Relaxed structures: KFe2As2

In KFe2As2, one Fe atom in 10 was replaced by Mn, Ni or Pt. All runs used one cell of 25 atoms, in which the atoms and the lattice relaxed.

Pt substituting for Fe in KFe2As2 (I4/mmm), 1 in 10, spin-polarized, relaxed in PBEsol (VASP):
{"group": "I-4", "cell": {"a": 8.436, "c": 13.581}, "sites": [["As", "4e", 0, 0, 0.3486], ["As", "8g", 0.1004, 0.2955, 0.1493], ["As", "8g", 0.11, 0.2841, 0.848], ["Fe", "2c", 0, 0.5, 0.25], ["Fe", "8g", 0.0951, 0.7935, 0.2535], ["Fe", "8g", 0.0999, 0.8031, 0.7507], ["K", "2a", 0, 0, 0], ["K", "8g", 0.0948, 0.3029, 0.5033], ["Pt", "2d", 0, 0.5, 0.75]]}
